Relaxed structures: CaSi2

The outermost plane of Ca on both faces of a (11-20) film of CaSi2 was replaced by Mg, Sr or Cd. The film has 12 atoms in its cell. They relaxed, at the in-plane lattice that an earlier step gave it.

A (11-20) film of CaSi2, about 8 Å thick, relaxed in PBEsol (GPAW):
12
Lattice="4.793 0 0 0 6.7112 0 0 0 18.8163" pbc="T T F"
Si 2.397 1.197 6.25
Si 2.396 5.514 6.25
Ca 0 3.356 6.358
Ca 0 0 8.175
Si 2.394 2.175 8.366
Si 2.399 4.537 8.366
Si 2.399 1.181 10.451
Si 2.394 5.53 10.451
Ca 0 3.356 10.641
Ca 0 0 12.458
Si 2.396 2.158 12.566
Si 2.397 4.553 12.566

A (11-20) film of CaSi2, about 8 Å thick, with Mg for the outermost Ca, relaxed in PBEsol (GPAW):
12
Lattice="4.793 0 0 0 6.7112 0 0 0 19.3015" pbc="T T F"
Si 2.399 1.243 6.46
Si 2.394 5.468 6.46
Mg 0 3.356 6.716
Ca 0 0 8.378
Si 2.343 2.179 8.62
Si 2.45 4.532 8.62
Si 2.45 1.176 10.682
Si 2.343 5.535 10.682
Ca 0 3.356 10.923
Mg 0 0 12.585
Si 2.394 2.113 12.842
Si 2.399 4.599 12.842

A (11-20) film of CaSi2, about 8 Å thick, with Sr for the outermost Ca, relaxed in PBEsol (GPAW):
12
Lattice="4.793 0 0 0 6.7112 0 0 0 19.3015" pbc="T T F"
Sr 0 3.356 6.418
Si 2.415 1.169 6.517
Si 2.378 5.542 6.517
Ca 0 0 8.498
Si 2.267 2.183 8.615
Si 2.526 4.529 8.615
Si 2.526 1.173 10.687
Si 2.267 5.538 10.687
Ca 0 3.356 10.804
Si 2.378 2.186 12.785
Si 2.415 4.525 12.785
Sr 0 0 12.883

A (11-20) film of CaSi2, about 8 Å thick, with Cd for the outermost Ca, relaxed in PBEsol (GPAW):
12
Lattice="4.793 0 0 0 6.7112 0 0 0 19.3015" pbc="T T F"
Si 2.394 1.254 6.452
Si 2.399 5.457 6.452
Cd 0 3.356 6.622
Ca 0 0 8.404
Si 2.361 2.181 8.627
Si 2.432 4.53 8.627
Si 2.432 1.175 10.674
Si 2.361 5.537 10.674
Ca 0 3.356 10.898
Cd 0 0 12.68
Si 2.399 2.101 12.849
Si 2.394 4.61 12.849
